Relaxed structures: Ti3Zr2C2N3

Films of Ti3Zr2C2N3 with (100) faces were cut to different thicknesses. Each has the bulk's composition, and bare surfaces. Indices refer to the conventional cell of the ordered crystal (C2/m). The in-plane lattice was held at the bulk's, and all atoms relaxed.

Ti3Zr2C2N3 (C2/m), relaxed in PBEsol (VASP):
{"group": "C2/m", "cell": {"a": 10.34, "b": 3.118, "c": 7.62, "beta": 119.81}, "sites": [["C", "4i", 0.195, 0, 0.8042], ["N", "2a", 0, 0, 0], ["N", "4i", 0.091, 0.5, 0.398], ["Ti", "2c", 0, 0, 0.5], ["Ti", "4i", 0.1041, 0.5, 0.8991], ["Zr", "4i", 0.1977, 0, 0.2946]]}

The (100) surface of Ti3Zr2C2N3 (C2/m), 4.5 Å film, relaxed in r2SCAN (VASP):
10
Lattice="7.6842 0 0 0 3.1425 0 0 0 16.5482" pbc="T T F"
C 0.039 1.571 6.634
Zr 3.883 1.571 6.705
Ti 1.047 0 7.192
N 5.093 0 7.512
N 2.592 1.571 8.274
Ti 6.434 1.571 8.274
N 0.091 0 9.036
Ti 4.137 0 9.356
Zr 1.302 1.571 9.843
C 5.145 1.571 9.915

The (100) surface of Ti3Zr2C2N3 (C2/m), 4.5 Å film, relaxed in PBEsol (VASP):
10
Lattice="7.6203 0 0 0 3.118 0 0 0 16.5482" pbc="T T F"
C 0.047 1.559 6.651
Zr 3.863 1.559 6.703
Ti 1.062 0 7.236
N 5.069 0 7.502
N 2.571 1.559 8.274
Ti 6.381 1.559 8.274
N 0.072 0 9.046
Ti 4.079 0 9.312
Zr 1.278 1.559 9.845
C 5.095 1.559 9.897

The (100) surface of Ti3Zr2C2N3 (C2/m), 9.0 Å film, relaxed in r2SCAN (VASP):
20
Lattice="7.6842 0 0 0 3.1425 0 0 0 21.0337" pbc="T T F"
Zr 3.886 1.571 6.613
C 0.054 1.571 6.685
Ti 1.066 0 7.324
N 5.088 0 7.445
N 2.655 1.571 8.224
Ti 6.44 1.571 8.163
N 0.003 0 9.096
Ti 3.911 0 9.228
Zr 1.359 1.571 10.043
C 5.115 1.571 10.047
C 2.662 0 10.987
Zr 6.418 0 10.991
Ti 3.866 1.571 11.806
N 0.089 1.571 11.938
N 5.122 0 12.809
Ti 1.337 0 12.871
N 2.689 1.571 13.588
Ti 6.711 1.571 13.71
C 0.039 0 14.349
Zr 3.891 0 14.421

The (100) surface of Ti3Zr2C2N3 (C2/m), 9.0 Å film, relaxed in PBEsol (VASP):
20
Lattice="7.6203 0 0 0 3.118 0 0 0 21.0337" pbc="T T F"
Zr 3.877 1.559 6.641
C 0.05 1.559 6.71
Ti 1.06 0 7.379
N 5.058 0 7.457
N 2.626 1.559 8.232
Ti 6.373 1.559 8.206
N 7.619 0 9.1
Ti 3.862 0 9.235
C 5.07 1.559 10.041
Zr 1.342 1.559 10.053
C 2.642 0 10.993
Zr 6.37 0 10.98
Ti 3.85 1.559 11.799
N 0.093 1.559 11.934
Ti 1.339 0 12.828
N 5.086 0 12.802
N 2.654 1.559 13.576
Ti 6.652 1.559 13.654
C 0.041 0 14.324
Zr 3.835 0 14.392

The (100) surface of Ti3Zr2C2N3 (C2/m), 13.5 Å film, relaxed in r2SCAN (VASP):
30
Lattice="7.6842 0 0 0 3.1425 0 0 0 25.5191" pbc="T T F"
Zr 3.881 1.571 6.603
C 0.046 1.571 6.654
Ti 1.061 0 7.283
N 5.085 0 7.434
Ti 6.435 1.571 8.132
N 2.646 1.571 8.204
N 0.003 0 9.061
Ti 3.895 0 9.234
Zr 1.356 1.571 10.006
C 5.097 1.571 10.034
C 2.651 0 10.999
Zr 6.412 0 10.95
Ti 3.847 1.571 11.84
N 0.078 1.571 11.914
Ti 1.342 0 12.76
N 5.184 0 12.76
N 2.607 1.571 13.605
Ti 6.522 1.571 13.679
C 0.034 0 14.52
Zr 3.956 0 14.569
Zr 1.328 1.571 15.513
C 5.272 1.571 15.485
Ti 6.474 0 16.285
N 2.682 0 16.458
N 0.038 1.571 17.315
Ti 3.934 1.571 17.387
N 5.284 0 18.085
Ti 1.624 0 18.236
C 2.638 1.571 18.866
Zr 6.488 1.571 18.916

The (100) surface of Ti3Zr2C2N3 (C2/m), 13.5 Å film, relaxed in PBEsol (VASP):
30
Lattice="7.6203 0 0 0 3.118 0 0 0 25.5191" pbc="T T F"
Zr 3.878 1.559 6.646
C 0.055 1.559 6.701
Ti 1.065 0 7.362
N 5.063 0 7.463
N 2.63 1.559 8.233
Ti 6.375 1.559 8.196
N 0.001 0 9.085
Ti 3.856 0 9.251
Zr 1.347 1.559 10.034
C 5.055 1.559 10.047
C 2.636 0 11.018
Zr 6.373 0 10.963
Ti 3.834 1.559 11.849
N 0.083 1.559 11.928
Ti 1.331 0 12.76
N 5.141 0 12.76
N 2.579 1.559 13.591
Ti 6.448 1.559 13.67
C 0.026 0 14.501
Zr 3.909 0 14.556
Zr 1.316 1.559 15.485
C 5.227 1.559 15.472
Ti 6.426 0 16.268
N 2.661 0 16.434
N 0.032 1.559 17.286
Ti 3.908 1.559 17.323
N 5.219 0 18.056
Ti 1.597 0 18.157
C 2.607 1.559 18.818
Zr 6.405 1.559 18.873

The (100) surface of Ti3Zr2C2N3 (C2/m), 17.9 Å film, relaxed in r2SCAN (VASP):
40
Lattice="7.6842 0 0 0 3.1425 0 0 0 30.0045" pbc="T T F"
C 0.042 1.571 6.624
Zr 3.875 1.571 6.576
Ti 1.056 0 7.251
N 5.078 0 7.401
Ti 6.434 1.571 8.103
N 2.639 1.571 8.178
N 7.68 0 9.029
Ti 3.888 0 9.209
Zr 1.347 1.571 9.981
C 5.096 1.571 10.005
Zr 6.404 0 10.934
C 2.645 0 10.97
Ti 3.841 1.571 11.808
N 0.074 1.571 11.897
Ti 1.341 0 12.72
N 5.18 0 12.738
N 2.599 1.571 13.571
Ti 6.512 1.571 13.68
C 0.015 0 14.506
Zr 3.953 0 14.534
Zr 1.324 1.571 15.47
C 5.262 1.571 15.499
Ti 6.449 0 16.324
N 2.678 0 16.434
N 0.097 1.571 17.266
Ti 3.936 1.571 17.284
N 5.203 0 18.108
Ti 1.436 0 18.196
C 2.631 1.571 19.035
Zr 6.557 1.571 19.07
C 0.181 0 19.999
Zr 3.93 0 20.023
Ti 1.389 1.571 20.796
N 5.281 1.571 20.976
N 2.638 0 21.826
Ti 6.527 0 21.901
N 0.198 1.571 22.604
Ti 4.22 1.571 22.754
Zr 1.402 0 23.428
C 5.235 0 23.38

The (100) surface of Ti3Zr2C2N3 (C2/m), 17.9 Å film, relaxed in PBEsol (VASP):
40
Lattice="7.6203 0 0 0 3.118 0 0 0 30.0045" pbc="T T F"
C 0.05 1.559 6.701
Zr 3.874 1.559 6.651
Ti 1.062 0 7.357
N 5.06 0 7.463
N 2.625 1.559 8.235
Ti 6.376 1.559 8.197
N 0 0 9.083
Ti 3.854 0 9.258
Zr 1.34 1.559 10.038
C 5.058 1.559 10.046
C 2.637 0 11.014
Zr 6.371 0 10.972
Ti 3.833 1.559 11.846
N 0.083 1.559 11.934
Ti 1.334 0 12.747
N 5.143 0 12.76
N 2.579 1.559 13.579
Ti 6.447 1.559 13.686
C 0.012 0 14.508
Zr 3.913 0 14.541
Zr 1.32 1.559 15.464
C 5.221 1.559 15.497
Ti 6.406 0 16.318
N 2.654 0 16.425
N 0.09 1.559 17.244
Ti 3.898 1.559 17.257
N 5.15 0 18.07
Ti 1.4 0 18.159
C 2.596 1.559 18.99
Zr 6.483 1.559 19.032
C 0.175 0 19.959
Zr 3.893 0 19.967
Ti 1.379 1.559 20.746
N 5.233 1.559 20.922
N 2.608 0 21.769
Ti 6.478 0 21.808
N 0.173 1.559 22.541
Ti 4.171 1.559 22.648
C 5.183 0 23.304
Zr 1.359 0 23.353
